Hf2TiNbO8 (P2/m)

This crystal was derived from Hf2TiVO8 (P2/m; itself made from TiO2 by substitution) by replacing V by Nb.

Method
PBE: plane-wave DFT (VASP), gave the structure
SevenNet-l3i5: machine-learned potential, relaxed for itself

Computing times, on virtual CPUs of a shared server
Method | k-points | One run
PBE (VASP) | 7×10×3 | 3.6 min on 8 CPUs
SevenNet-l3i5 | n/a | 1.1 s on 1 CPU
One run is the wall time to compute the 12-atom cell from scratch, at fixed geometry with those k-points, plus any analysis of its bands, orbitals and charges, which differs between methods.

PBE often misses the gap of magnetic compounds like this one. The spins were started parallel, and another order may lie lower.

Structure
The crystal is monoclinic (P2/m). Its primitive cell in fractional coordinates:
a, b, c = 4.81, 3.125, 9.629 Å; α, β, γ = 90°, 90.63°, 90°
O 0.3148 0.5 0.0944
O 0.197 0 0.8522
O 0.803 0 0.1478
O 0.6852 0.5 0.9056
O 0.2978 0.5 0.5983
O 0.2075 0 0.3495
O 0.7925 0 0.6505
O 0.7022 0.5 0.4017
Ti 0.5 0 0
Nb 0.5 0 0.5
Hf 0.9957 0.5 0.7591
Hf 0.0043 0.5 0.2409

Properties
Property | PBE | SevenNet-l3i5
Formation energy (eV/atom) | −3.138 | n/a
Spin moment per atom (μB) | 0.03 | n/a
Volume per atom (Å³) | 12.06 | 12.13
Bulk modulus (GPa) | n/a | 213

It has no band gap in PBE, and the states at the Fermi level are mainly Ti d and Nb d.

Stability
At 0 K, SevenNet-l3i5 finds a vibration that is very soft or unstable.